Relaxed structures: IrSi

Films of IrSi with (001) faces were cut to different thicknesses. Each has the bulk's composition, and bare surfaces. The in-plane lattice was held at the bulk's, and all atoms relaxed.

IrSi (P213), relaxed in r2SCAN (VASP):
{"group": "P2_13", "cell": {"a": 4.74}, "sites": [["Ir", "4a", 0.1687, 0.1687, 0.1687], ["Si", "4a", 0.1607, 0.3393, 0.6607]]}

The (001) surface of IrSi (P213), 4.7 Å film, relaxed in r2SCAN (VASP):
8
Lattice="4.7402 0 0 0 4.7402 0 0 0 16.2129" pbc="T T F"
Si 3.145 1.67 6.653
Ir 3.941 3.966 6.711
Si 1.601 3.924 7.198
Ir 0.793 1.534 7.313
Ir 3.164 0.836 8.9
Si 3.972 3.186 9.015
Ir 1.571 3.144 9.502
Si 0.774 0.7 9.56

The (001) surface of IrSi (P213), 7.1 Å film, relaxed in r2SCAN (VASP):
12
Lattice="4.7402 0 0 0 4.7402 0 0 0 18.5774" pbc="T T F"
Si 3.189 1.65 6.624
Ir 3.963 3.962 6.653
Si 1.624 3.921 7.193
Ir 0.842 1.564 7.378
Si 3.979 3.124 8.875
Ir 3.143 0.815 8.954
Ir 1.597 3.186 9.623
Si 0.761 0.754 9.703
Ir 3.899 3.934 11.199
Si 3.116 1.551 11.384
Ir 0.777 1.592 11.925
Si 1.551 4.02 11.953

The (001) surface of IrSi (P213), 9.5 Å film, relaxed in r2SCAN (VASP):
16
Lattice="4.7402 0 0 0 4.7402 0 0 0 20.9419" pbc="T T F"
Si 3.146 1.657 6.639
Ir 3.938 3.966 6.643
Si 1.602 3.936 7.181
Ir 0.804 1.581 7.396
Si 3.969 3.125 8.875
Ir 3.159 0.778 8.95
Ir 1.583 3.206 9.645
Si 0.76 0.751 9.701
Si 3.13 1.619 11.241
Ir 3.953 3.904 11.297
Ir 0.789 1.592 11.992
Si 1.599 3.986 12.066
Ir 3.174 0.789 13.546
Si 3.972 3.175 13.761
Si 0.776 0.713 14.303
Ir 1.568 3.144 14.299
